Orthorhombic MgMn2Hg2Te5 from first principles

MgMn2Hg2Te5 was derived from MgCd2Hg2Te5 (Imm2; itself made from CdTe by substitution) by replacing Cd by Mn.

Method
Structure relaxed by HSE06 in a DFT program. Relaxed separately: r2SCAN.

Computing times, on virtual CPUs of a shared Intel Xeon server
Method | k-points | One run
HSE06 | 3×3×3 | 99 s on 4 CPUs
r2SCAN | 6×6×6 | 2.2 min on 4 CPUs
r2SCAN+rVV10 | 6×6×6 | 3.2 min on 2 CPUs
r2SCAN50 | 4×4×4 | 3.7 min on 16 CPUs
PBEsol+DMFT (w2dynamics) | 8×8×8 | not given
One run is the wall time to compute the 10-atom cell from scratch, at fixed geometry with those k-points, plus any analysis of its bands, orbitals and charges, which differs between methods. Semilocal runs correct the energies, forces and stresses of HSE06 and r2SCAN50 for a coarse k-mesh, and a single run's time leaves them out. DMFT's k-points and times are for primitive cells, which can have fewer atoms, and one run covers its bands and all the iterations of its loop.

Spin-orbit coupling is left out of the properties listed below, though the crystal holds Hg and Te. The formation energy's elemental references include antiferromagnetic fcc Mn. The HSE06 k-mesh is coarse, which can put its gap about 0.1 eV off. Bulk MgMn2Hg2Te5 was computed with parallel spins. At its relaxed geometry under PBEsol, the lower of two antiparallel starts ends about 120 meV per magnetic atom lower, so the moment, gap and stability given are not the ground state's.

Structure
{"space_group": "Imm2 (No. 44)", "abc_angstrom": [4.599, 4.6, 32.098], "angles": [90, 90, 90], "sites": [["Mg", "2a", 0, 0, 0.3989], ["Mn", "2a", 0, 0, 0.6002], ["Mn", "2a", 0, 0, 0.8003], ["Te", "2b", 0, 0.5, 0.1483], ["Te", "2b", 0.5, 0, 0.2522], ["Te", "2b", 0, 0.5, 0.3489], ["Te", "2b", 0.5, 0, 0.4484], ["Te", "2b", 0.5, 0, 0.0522], ["Hg", "2a", 0, 0, 0.0002], ["Hg", "2a", 0, 0, 0.2003]]}

Properties
Method | Band gap (eV) | Formation energy (eV/atom) | Spin moment per atom (μB) | Volume per atom (Å³)
HSE06 | 1.14 | −0.605 | 1.00 | 33.95
r2SCAN | 0.58 | −0.519 | 1.00 | 33.67

r2SCAN50 typically makes a semiconductor's gap 2.2 eV too wide. The hybrid r2SCAN50 in a DFT program disagrees on the band gap, giving 3.38 eV. PBEsol in a DFT program disagrees on the formation energy, giving −0.172 eV/atom. Dynamical mean-field theory (PBEsol+DMFT in w2dynamics; U = 6 eV and J = 0.76 eV on Mn d; a static U of 2 eV on Te p) describes the paramagnet at 600 K. Such results depend on U and J, and a gap is typically 0.6 eV off. The paramagnet is an insulator, whose gap is set by a wide band with few states. It has a gap of about 0.9 eV and unscreened d moments of up to 4.8 μB.

Stability
At 0 K, HSE06 finds no imaginary vibration at the zone centre.